Computed properties of La3Y5ScGa6 (F222)

This crystal was modelled from LaSc2Ga2 (I4/mmm) by replacing 83.3% of the Sc by Y in an ordered pattern.

Method
VASP relaxed the cell in r2SCAN, with PBE PAW potentials (Sc_sv, Ga_d, Y_sv, La), a 450 eV cutoff, Gaussian smearing of 0.1 eV. A copy was also relaxed with PBEsol (VASP) and the machine-learned potential PET-MAD-S 1.6.

Computing times, on virtual CPUs of a shared Intel Xeon server
Method | k-points | One run
r2SCAN (VASP) | 6×6×6 | 11 min on 16 CPUs
PBEsol (VASP) | 6×6×6 | 3.5 min on 16 CPUs
PET-MAD-S 1.6 | n/a | under 1 s on 1 CPU
One run is the wall time to compute the 15-atom cell from scratch, at fixed geometry with those k-points, plus any analysis of its bands, orbitals and charges, which differs between methods.

The density of states is a broadened average over interpolated bands, and can be 20% or more from the value at the Fermi level itself.

Structure
The crystal is orthorhombic (F222). Its primitive cell in POSCAR format:
La3Y5ScGa6
1.0
-4.6027 -4.6027 0
2.3013 2.3013 6.3652
-9.2063 4.6037 0
Y Sc Ga La
5 1 6 3
Direct
0.5863 0.5 0.8273
0.9137 0.5 0.1727
0.25 0.5 0.5
0.0823 0.5 0.8355
0.4177 0.5 0.1645
0.75 0.5 0.5
0.4036 0.8072 0
0.7379 0.8054 0.3376
0.0675 0.8054 0.6624
0.2701 0.1946 0.6624
0.5964 0.1928 0
0.9245 0.1946 0.3376
0 0 0
0.3323 0 0.3354
0.6677 0 0.6646

Properties
Property | Method and value
Formation energy (eV/atom) | r2SCAN gives −0.533, PBEsol gives −0.450, PET-MAD-S 1.6 gives −0.512
Volume per atom (Å³) | r2SCAN gives 26.97, PBEsol gives 25.82, PET-MAD-S 1.6 gives 26.83
Bulk modulus (GPa) | PET-MAD-S 1.6 gives 54
Density of states within 0.4 eV of E_F (states/eV per atom) | r2SCAN gives 0.87, PBEsol gives 1.01

It has no band gap in r2SCAN. PBEsol in the program GPAW has no result, as it didn't converge within the allowed steps.

Stability
At 0 K, PET-MAD-S 1.6 finds no imaginary vibration in a supercell of 60 atoms. Its r2SCAN energy of mixing from LaSc2Ga2 and LaY2Ga2 in the I4/mmm structure is +6 meV/atom.